Relaxed structures: Co

In pure Co, one Co atom in 27 was replaced by Ga, Ge or Sn. All runs used one cell of 27 atoms, in which the atoms and the lattice relaxed.

Ga substituting for Co in Co (Fm-3m), 1 in 27, spin-polarized, relaxed in PBE (VASP):
{"group": "Fm-3m", "cell": {"a": 10.577}, "sites": [["Co", "24e", 0, 0, 0.3333], ["Co", "32f", 0.1669, 0.1669, 0.3331], ["Co", "48h", 0, 0.1698, 0.1698], ["Ga", "4a", 0, 0, 0]]}

Ge substituting for Co in Co (Fm-3m), 1 in 27, spin-polarized, relaxed in PBE (VASP):
{"group": "Fm-3m", "cell": {"a": 10.575}, "sites": [["Co", "24e", 0, 0, 0.3337], ["Co", "32f", 0.1669, 0.1669, 0.3331], ["Co", "48h", 0, 0.1697, 0.1697], ["Ge", "4a", 0, 0, 0]]}

Sn substituting for Co in Co (Fm-3m), 1 in 27, spin-polarized, relaxed in PBE (VASP):
{"group": "Fm-3m", "cell": {"a": 10.65}, "sites": [["Co", "24e", 0, 0, 0.3331], ["Co", "32f", 0.167, 0.167, 0.333], ["Co", "48h", 0, 0.1727, 0.1727], ["Sn", "4a", 0, 0, 0]]}
